Relaxed structures: Zr4IrGa

One point defect at a time was put into Zr4IrGa: Zr-on-Ga antisite; Zr vacancy; Zr-on-Ir antisite. The perfect cell has 24 atoms. Its lattice was held, and the atoms relaxed.

Zr4IrGa (P4/mcc), relaxed in r2SCAN:
{"group": "P4/mcc", "cell": {"a": 6.62, "c": 5.591}, "sites": [["Ga", "2c", 0.5, 0.5, 0.25], ["Ir", "2a", 0, 0, 0.25], ["Zr", "8m", 0.1563, 0.3314, 0]]}

Zr4IrGa (P4/mcc), relaxed in PBEsol:
{"group": "P4/mcc", "cell": {"a": 6.561, "c": 5.515}, "sites": [["Ga", "2c", 0.5, 0.5, 0.25], ["Ir", "2a", 0, 0, 0.25], ["Zr", "8m", 0.1561, 0.3331, 0]]}

A neutral Zr-on-Ga antisite in Zr4IrGa (P4/mcc), 24-atom cell, relaxed in r2SCAN:
{"group": "I422", "cell": {"a": 9.362, "c": 11.182}, "sites": [["Ga", "2a", 0, 0, 0], ["Ga", "4e", 0, 0, 0.2495], ["Ir", "4c", 0, 0.5, 0], ["Ir", "4d", 0, 0.5, 0.25], ["Zr", "2b", 0, 0, 0.5], ["Zr", "16k", 0.086, 0.2544, 0.8767], ["Zr", "16k", 0.0907, 0.2617, 0.3711]]}

A neutral Zr-on-Ga antisite in Zr4IrGa (P4/mcc), 24-atom cell, relaxed in PBEsol:
{"group": "I422", "cell": {"a": 9.279, "c": 11.03}, "sites": [["Ga", "2a", 0, 0, 0], ["Ga", "4e", 0, 0, 0.2484], ["Ir", "4c", 0, 0.5, 0], ["Ir", "4d", 0, 0.5, 0.25], ["Zr", "2b", 0, 0, 0.5], ["Zr", "16k", 0.0871, 0.2544, 0.8764], ["Zr", "16k", 0.0908, 0.2598, 0.371]]}

A neutral Zr vacancy in Zr4IrGa (P4/mcc), 24-atom cell, relaxed in r2SCAN:
23
Lattice="6.6201 0 5.5908 0 6.6201 5.5908 -6.6201 0 5.5908" pbc="T T T"
Ir -0.032 0.118 1.367
Zr 2.08 1.12 2.743
Zr -1.101 2.173 2.927
Zr -2.136 1.027 5.591
Zr 4.382 1.033 5.591
Zr 1.013 2.255 5.591
Zr -1.073 4.439 5.591
Ga -3.404 3.354 6.927
Ga 3.379 3.356 6.916
Zr 1.031 4.488 8.221
Zr -1.101 2.173 8.254
Zr 2.08 1.12 8.438
Zr -2.158 5.591 8.437
Zr -5.589 4.488 8.552
Ir -0.032 0.118 9.815
Ga 3.216 3.354 9.845
Ir -0.02 6.463 9.818
Ga -3.241 3.356 9.857
Zr -0.567 3.835 11.182
Zr -4.459 5.64 11.182
Zr 2.258 5.683 11.182
Ir -0.02 6.463 12.545
Zr -2.158 5.591 13.927

A neutral Zr vacancy in Zr4IrGa (P4/mcc), 24-atom cell, relaxed in PBEsol:
23
Lattice="6.5611 0 5.5148 0 6.5611 5.5148 -6.5611 0 5.5148" pbc="T T T"
Ir -0.022 0.129 1.347
Zr 2.089 1.097 2.714
Zr -1.082 2.163 2.887
Zr -2.134 1.007 5.515
Zr 4.33 1.021 5.515
Zr 1.007 2.227 5.515
Zr -1.061 4.402 5.515
Ga -3.378 3.317 6.837
Ga 3.347 3.326 6.83
Zr -1.082 2.163 8.143
Zr 1.01 4.434 8.106
Zr 2.089 1.097 8.315
Zr -2.159 5.544 8.313
Zr -5.551 4.434 8.438
Ir -0.022 0.129 9.683
Ga -3.214 3.326 9.714
Ga 3.183 3.317 9.707
Ir -0.02 6.41 9.681
Zr -0.578 3.823 11.03
Zr -4.403 5.596 11.03
Zr 2.243 5.632 11.03
Ir -0.02 6.41 12.378
Zr -2.159 5.544 13.746

A neutral Zr-on-Ir antisite in Zr4IrGa (P4/mcc), 24-atom cell, relaxed in r2SCAN:
{"group": "I422", "cell": {"a": 9.362, "c": 11.182}, "sites": [["Ga", "4c", 0, 0.5, 0], ["Ga", "4d", 0, 0.5, 0.25], ["Ir", "2b", 0, 0, 0.5], ["Ir", "4e", 0, 0, 0.2533], ["Zr", "2a", 0, 0, 0], ["Zr", "16k", 0.0859, 0.2444, 0.6249], ["Zr", "16k", 0.0939, 0.2531, 0.1277]]}

A neutral Zr-on-Ir antisite in Zr4IrGa (P4/mcc), 24-atom cell, relaxed in PBEsol:
{"group": "I422", "cell": {"a": 9.279, "c": 11.03}, "sites": [["Ga", "4c", 0, 0.5, 0], ["Ga", "4d", 0, 0.5, 0.25], ["Ir", "2b", 0, 0, 0.5], ["Ir", "4e", 0, 0, 0.2546], ["Zr", "2a", 0, 0, 0], ["Zr", "16k", 0.0869, 0.2456, 0.6248], ["Zr", "16k", 0.0939, 0.252, 0.1281]]}
